Relaxed structures: MgO

In MgO, one Mg atom in 16 was replaced by Fe, Cu or Ga. All runs used one cell of 32 atoms, in which the atoms and the lattice relaxed.

Fe substituting for Mg in MgO (P42/mnm), 1 in 16, spin-polarized, relaxed in LDA (VASP):
{"group": "Imm2", "cell": {"a": 7.69, "b": 12.997, "c": 7.702}, "sites": [["Fe", "2a", 0, 0, 0.1897], ["Mg", "2a", 0, 0, 0.8181], ["Mg", "2b", 0, 0.5, 0.1832], ["Mg", "2b", 0, 0.5, 0.8222], ["Mg", "4d", 0, 0.2494, 0.819], ["Mg", "4d", 0, 0.2515, 0.1777], ["Mg", "8e", 0.1805, 0.3754, 0.5017], ["Mg", "8e", 0.1814, 0.1246, 0.4998], ["O", "4c", 0.1822, 0, 0.9947], ["O", "4c", 0.1827, 0.5, 0.0031], ["O", "4d", 0, 0.1252, 0.6804], ["O", "4d", 0, 0.1257, 0.3143], ["O", "4d", 0, 0.3745, 0.3182], ["O", "4d", 0, 0.3753, 0.6848], ["O", "8e", 0.1837, 0.25, 0.9991]]}

Cu substituting for Mg in MgO (P42/mnm), 1 in 16, spin-polarized, relaxed in LDA (VASP):
{"group": "Imm2", "cell": {"a": 7.698, "b": 12.928, "c": 7.722}, "sites": [["Cu", "2a", 0, 0, 0.1721], ["Mg", "2a", 0, 0, 0.8162], ["Mg", "2b", 0, 0.5, 0.1836], ["Mg", "2b", 0, 0.5, 0.8246], ["Mg", "4d", 0, 0.2496, 0.179], ["Mg", "4d", 0, 0.2498, 0.8208], ["Mg", "8e", 0.1796, 0.124, 0.4988], ["Mg", "8e", 0.1798, 0.3743, 0.5025], ["O", "4c", 0.182, 0.5, 0.0043], ["O", "4c", 0.183, 0, 0.9927], ["O", "4d", 0, 0.1238, 0.3161], ["O", "4d", 0, 0.1257, 0.6813], ["O", "4d", 0, 0.374, 0.3196], ["O", "4d", 0, 0.3757, 0.6852], ["O", "8e", 0.1833, 0.2506, 0]]}

Ga substituting for Mg in MgO (P42/mnm), 1 in 16, relaxed in LDA (VASP):
{"group": "Imm2", "cell": {"a": 7.75, "b": 12.978, "c": 7.723}, "sites": [["Ga", "2b", 0, 0.5, 0.1783], ["Mg", "2a", 0, 0, 0.1807], ["Mg", "2a", 0, 0, 0.8216], ["Mg", "2b", 0, 0.5, 0.8152], ["Mg", "4d", 0, 0.2488, 0.1779], ["Mg", "4d", 0, 0.2502, 0.819], ["Mg", "8e", 0.179, 0.126, 0.502], ["Mg", "8e", 0.1822, 0.3754, 0.5005], ["O", "4c", 0.1774, 0.5, 0.0072], ["O", "4c", 0.1823, 0, 0.0014], ["O", "4d", 0, 0.1246, 0.6836], ["O", "4d", 0, 0.1251, 0.319], ["O", "4d", 0, 0.3749, 0.6795], ["O", "4d", 0, 0.3795, 0.3113], ["O", "8e", 0.1827, 0.2501, 0.9992]]}
